Relaxed structures: SnGe4

In SnGe4, one Sn atom in 6 (site 2 of 2) was replaced by As or Sb. All runs used one cell of 30 atoms, in which the atoms and the lattice relaxed.

SnGe4 (Cm), relaxed in PBEsol (GPAW):
{"group": "Cm", "cell": {"a": 7.179, "b": 4.147, "c": 17.098, "beta": 98.07}, "sites": [["Ge", "2a", 0.0454, 0, 0.1363], ["Ge", "2a", 0.1, 0.5, 0.7999], ["Ge", "2a", 0.1486, 0.5, 0.9458], ["Ge", "2a", 0.2029, 0, 0.6087], ["Ge", "2a", 0.2515, 0, 0.7546], ["Ge", "2a", 0.3543, 0.5, 0.5633], ["Ge", "2a", 0.4496, 0, 0.3492], ["Ge", "2a", 0.4971, 0.5, 0.9911], ["Sn", "2a", 0.3024, 0.5, 0.407], ["Sn", "2a", 0.3981, 0, 0.194]]}

As substituting for Sn (site 2 of 2) in SnGe4 (Cm), 1 in 6, relaxed in PBEsol (GPAW):
30
Lattice="0.0033 7.1528 -0.0033 6.1961 -3.5735 -0.0033 -2.0528 -1.1852 -16.9389" pbc="T T T"
Ge 2.146 -1.224 -14.616
Ge -0.053 2.353 -14.619
Ge 4.145 2.472 -14.62
As 4.146 -2.374 -13.695
Sn 2.08 1.202 -13.613
Sn 0.017 4.776 -13.613
Ge 4.13 -2.383 -11.138
Ge 2.073 1.196 -10.995
Ge 0.008 4.773 -10.995
Sn -0.018 0.02 -10.059
Sn 4.14 -0.023 -10.062
Sn 2.093 3.592 -10.058
Ge -0.01 0.01 -7.407
Ge 4.135 -0.012 -7.41
Ge 2.082 3.586 -7.409
Ge 2.064 -1.185 -6.641
Ge 0.011 2.39 -6.629
Ge 4.137 2.383 -6.644
Ge 2.066 -1.187 -4.169
Ge 0.008 2.388 -4.15
Ge 4.137 2.384 -4.172
Ge 4.13 -2.383 -3.397
Ge 2.077 1.193 -3.387
Ge 0.008 4.778 -3.387
Ge 4.119 -2.389 -0.92
Ge 2.081 1.187 -0.911
Ge 0.004 4.784 -0.911
Ge 0.002 0.03 -0.143
Ge 4.159 -0.012 -0.147
Ge 2.049 3.567 -0.147

Sb substituting for Sn (site 2 of 2) in SnGe4 (Cm), 1 in 6, relaxed in PBEsol (GPAW):
30
Lattice="0.0042 7.1863 -0.0039 6.2256 -3.5896 -0.0039 -2.0606 -1.1897 -17.0223" pbc="T T T"
Ge 2.067 -1.176 -14.74
Ge 0.039 2.417 -14.743
Ge 4.167 2.38 -14.744
Sb 4.168 -2.383 -13.722
Sn 2.092 1.209 -13.684
Sn 0.019 4.799 -13.684
Ge 2.085 1.204 -11.055
Ge 0.011 4.796 -11.055
Ge 4.154 -2.391 -11.034
Sn 0.018 0.001 -10.073
Sn 4.162 0.018 -10.076
Sn 2.075 3.593 -10.073
Ge -0.001 0.004 -7.42
Ge 4.155 0 -7.424
Ge 2.085 3.598 -7.423
Ge 2.079 -1.193 -6.661
Ge 0.008 2.399 -6.657
Ge 4.158 2.4 -6.665
Ge 2.078 -1.194 -4.185
Ge 0.005 2.397 -4.18
Ge 4.157 2.399 -4.189
Ge 4.154 -2.391 -3.422
Ge 2.082 1.201 -3.421
Ge 0.008 4.795 -3.421
Ge 4.145 -2.396 -0.946
Ge 2.085 1.196 -0.944
Ge 0.005 4.8 -0.944
Ge 0.003 0.016 -0.185
Ge 4.167 -0.003 -0.188
Ge 2.071 3.59 -0.19
